LaTiAl2O6 (R32)

This crystal was derived from LaYAl2O6 (R32; itself made from LaAlO3 by substitution) by replacing Y by Ti.

Method
PBE: plane-wave DFT, gave the structure
MACE-MPA-0: machine-learned potential, relaxed for itself
r2SCAN: meta-GGA DFT, relaxed for itself

Computing times, on virtual CPUs of a shared Intel Xeon (Granite Rapids) server
Method | k-points | One run
PBE | 7×7×7 | 2.9 min on 1 CPU
r2SCAN | 7×7×7 | 2.3 min on 2 CPUs
HSE06 | 4×4×4 | 3.2 min on 2 CPUs
MACE-MPA-0 | n/a | under 1 s on 1 CPU
One run is the wall time to compute the 10-atom cell from scratch, at fixed geometry with those k-points, plus any analysis of its bands, orbitals and charges, which differs between methods.

A machine-learned potential finds that this structure, once disturbed, distorts and gains at least 53 meV per atom. The density of states is a broadened average over interpolated bands, and can be 20% or more from the value at the Fermi level itself. Bulk LaTiAl2O6 was computed with parallel spins. At its relaxed geometry under PBE, the lower of two antiparallel starts ends about 65 meV per magnetic atom higher, and no other order was tried.

Structure
data_LaTiAl2O6
_symmetry_space_group_name_H-M 'R32'
_symmetry_Int_Tables_number 155
_cell_length_a 5.261
_cell_length_b 5.261
_cell_length_c 13.088
_cell_angle_alpha 90
_cell_angle_beta 90
_cell_angle_gamma 120
loop_
_atom_site_label
_atom_site_fract_x
_atom_site_fract_y
_atom_site_fract_z
O1 0 0.388 0
O2 0 0.5565 0.5
Al1 0 0 0.2477
Ti1 0 0 0
La1 0 0 0.5

Properties
Property | PBE | MACE-MPA-0 | r2SCAN
Formation energy (eV/atom) | −2.899 | −3.099 | −3.221
Spin moment per atom (μB) | 0.10 | n/a | 0.10
Volume per atom (Å³) | 10.46 | 10.42 | 10.20
Density of states at E_F (states/eV per atom) | 0.30 | n/a | 0.27
Highest phonon at Γ (cm⁻¹) | 744 | 770 | n/a

It has no band gap in PBE, and the states at the Fermi level are mainly Ti d.

Stability
At 0 K, PBE finds it unstable, with imaginary vibration at the zone centre (down to 211i cm⁻¹).